Monoclinic Ca7CoPt2O12 from first principles

The starting structure is that of Ca7CuPt2O12 (C2), with Cu replaced by Co.

Method
VASP relaxed the atoms and the lattice in PBE+U, with PBE PAW potentials (O, Ca_pv, Co, Pt), a 520 eV cutoff, Gaussian smearing of 0.05 eV, U = 3.32 eV on Co d and 4×4×4 k-points along the computed cell's own vectors. r2SCAN was run once at that geometry, with no U, from the same starting spins. The spins are collinear and spin–orbit coupling is left out, so no moment has an orbital part. An atom's moment is the part within a sphere round it, so the atoms' moments needn't add up to the cell's. In a test, such moments on V to Ni lay typically 0.2 to 0.4 μB from measured ordered moments.

Computing times, on virtual CPUs of a shared server
Method | k-points | Work | Runs | Total CPU time
PBE+U (VASP) | 4×4×4 | 1 cell of 22 atoms, relaxed | 3 | 73 min
r2SCAN (VASP) | 4×4×4 | 1 cell of 22 atoms, fixed geometry | 1 | 45 min
A total includes any relaxation, mostly from another method's geometry, and further runs for band edges, spin states, other properties or references, whose cells and meshes can differ.

The PBE+U formation energy is against the pure elements, each relaxed by the same method but with no U on Co. It includes the fitted corrections of Wang et al. (2021) that the Materials Project uses: −0.687 eV for each O and −1.638 eV for each Co. In a test on known compounds, such values lay typically 0.05 eV per atom from measured enthalpies, and over 0.18 in one case of ten. It doesn't show whether the crystal is stable against other compounds.

Results
Property | Method and value
Net spin moment of the 22-atom cell | PBE+U gives 3.00 μB, r2SCAN gives 3.00 μB
Formation energy | PBE+U gives −2.549 eV/atom
Volume | PBE+U gives 12.82 Å³ per atom

In PBE+U the state given has parallel spins, and a gap at the computed k-points. Its spins started with sizes of 4 μB on Co. The crystal was relaxed from a start with parallel spins. No other order was tried, so the true one is left open. The relaxation kept the symmetry of the atoms and their starting spins. Any distortions of under 0.02 Å were then averaged out.

Structure
The crystal is monoclinic (C2). Its 22-atom cell in fractional coordinates:
a, b, c = 6.552, 6.552, 6.57 Å; α, β, γ = 90.97°, 90.97°, 90.61°
O 0.9121 0.5369 0.4534
O 0.4272 0.7037 0.3059
O 0.4631 0.0879 0.5466
O 0.5535 0.9265 0.9528
O 0.0735 0.4465 0.0472
O 0.5827 0.2972 0.2051
O 0.04 0.2008 0.6666
O 0.2963 0.5728 0.6941
O 0.7028 0.4173 0.7949
O 0.2024 0.0539 0.1793
O 0.9461 0.7976 0.8207
O 0.7992 0.96 0.3334
Ca 0.8846 0.1154 0
Ca 0.6151 0.7467 0.6356
Ca 0.3958 0.2508 0.856
Ca 0.1085 0.8915 0.5
Ca 0.2533 0.3849 0.3644
Ca 0.2499 0.7501 0
Ca 0.7492 0.6042 0.144
Co 0.7566 0.2434 0.5
Pt 0.998 0.498 0.7488
Pt 0.502 0.002 0.2512

Spin moments in μB, in the same order of atoms:
PBE+U: 0.04 0.00 0.04 0.00 0.00 0.03 0.04 0.00 0.03 0.00 0.00 0.04 0.00 0.00 0.00 0.00 0.00 0.00 0.00 2.69 0.00 0.00
r2SCAN: 0.05 0.00 0.05 0.00 0.00 0.04 0.06 0.00 0.04 0.00 0.00 0.06 0.00 0.00 0.00 0.00 0.00 0.00 0.00 2.64 0.00 0.00